Relaxed structures: WReSe4

Hydrostatic pressure was applied to WReSe4. The atoms and the lattice relaxed at each pressure.

WReSe4 (P-6m2), spin-polarized, unstable to distortion according to a learned potential, relaxed in PBE+D3(BJ) (VASP):
{"group": "P-6m2", "cell": {"a": 3.275, "c": 12.677}, "sites": [["Re", "1c", "1/3", "2/3", 0], ["Se", "2h", "1/3", "2/3", 0.3666], ["Se", "2i", "2/3", "1/3", 0.1318], ["W", "1f", "2/3", "1/3", 0.5]]}

WReSe4 (P-6m2), at 0.5 GPa, spin-polarized, relaxed in PBE+D3(BJ) (VASP) (doubtful):
{"group": "P-6m2", "cell": {"a": 3.267, "c": 12.609}, "sites": [["Re", "1c", "1/3", "2/3", 0], ["Se", "2h", "1/3", "2/3", 0.3657], ["Se", "2i", "2/3", "1/3", 0.1328], ["W", "1f", "2/3", "1/3", 0.5]]}

WReSe4 (P-6m2), at 1 GPa, spin-polarized, relaxed in PBE+D3(BJ) (VASP):
{"group": "P-6m2", "cell": {"a": 3.248, "c": 12.596}, "sites": [["Re", "1c", "1/3", "2/3", 0], ["Se", "2h", "1/3", "2/3", 0.3651], ["Se", "2i", "2/3", "1/3", 0.1343], ["W", "1f", "2/3", "1/3", 0.5]]}

WReSe4 (P-6m2), at 2 GPa, spin-polarized, relaxed in PBE+D3(BJ) (VASP):
{"group": "P-6m2", "cell": {"a": 3.234, "c": 12.505}, "sites": [["Re", "1c", "1/3", "2/3", 0], ["Se", "2h", "1/3", "2/3", 0.3639], ["Se", "2i", "2/3", "1/3", 0.1357], ["W", "1f", "2/3", "1/3", 0.5]]}
